Trigonal Ta3TiPt2Al6 from first principles

This crystal was built from Ta2PtAl3 (P63/mmc) by replacing 25% of the Ta by Ti in an ordered pattern.

Method
We optimised the atoms and lattice with plane-wave r2SCAN in VASP, keeping the symmetry. For comparison we relaxed it with PBEsol (VASP).

Computing times, on virtual CPUs of a shared Intel Xeon server
Method | k-points | One run
r2SCAN (VASP) | 7×7×4 | not given
PBEsol (VASP) | 7×7×4 | not given
PBEsol+DMFT (w2dynamics) | 8×8×4 | 8.2 min on 8 CPUs
One run is the wall time to compute the 12-atom cell from scratch, at fixed geometry with those k-points, plus any analysis of its bands, orbitals and charges, which differs between methods. DMFT's k-points and times are for primitive cells, which can have fewer atoms, and one run covers its bands and all the iterations of its loop.

Optical values are for the mean permittivity over polarisations, from direct transitions, broadened by 0.1 eV or more, and lack excitons, local fields and phonons. They have a k-mesh of their own (10×10×6), which can leave them a few per cent off. Free electrons have Gaussian fillings of 0.2 eV here, and an assumed damping of 0.1 eV. In tests on known metals, the reflectance of orange or red light was typically 5 points off, but up to 30 in coloured ones such as copper and gold. In tests on known crystals, the index and extinction at 193 nm were typically 0.1 off, and at times 0.6. The density of states is a broadened average over interpolated bands, and can be 20% or more from the value at the Fermi level itself.

Structure
The crystal is trigonal (P3m1). Its primitive cell in fractional coordinates:
a, b, c = 5.159, 5.159, 8.021 Å; α, β, γ = 90°, 90°, 120°
Al 0.829 0.6581 0.2494
Al 0.1712 0.3424 0.7504
Al 0.1712 0.8288 0.7504
Al 0.829 0.171 0.2494
Al 0.3419 0.171 0.2494
Al 0.6576 0.8288 0.7504
Ti 0.3333 0.6667 0.0698
Ta 0.6667 0.3333 0.9258
Ta 0.6667 0.3333 0.5727
Ta 0.3333 0.6667 0.432
Pt 0 0 0
Pt 0 0 0.5003

Properties
Property | r2SCAN | PBEsol
Formation energy (eV/atom) | −0.710 | −0.630
Volume per atom (Å³) | 15.41 | 15.27
Reflectance at 589 nm (%) | 49.4 | 51.1
Refractive index at 589 nm | 3.48 | 3.64
Extinction coefficient at 193 nm | 2.38 | 2.57
Density of states within 0.4 eV of E_F (states/eV per atom) | 0.51 | 0.54

It has no band gap in r2SCAN, and the states at the Fermi level are mainly Ta d and Ti d. Dynamical mean-field theory (PBEsol+DMFT in w2dynamics; U = 3.7 eV and J = 0.57 eV on Ti d) describes the paramagnet at 600 K. Such results depend on U and J. The paramagnet is a Fermi liquid. It has a mass enhancement of 1.1 and no large unscreened d moment.

Stability
Its r2SCAN energy of mixing from Ta2PtAl3 and Ti2PtAl3 in the P63/mmc structure is +14 meV/atom.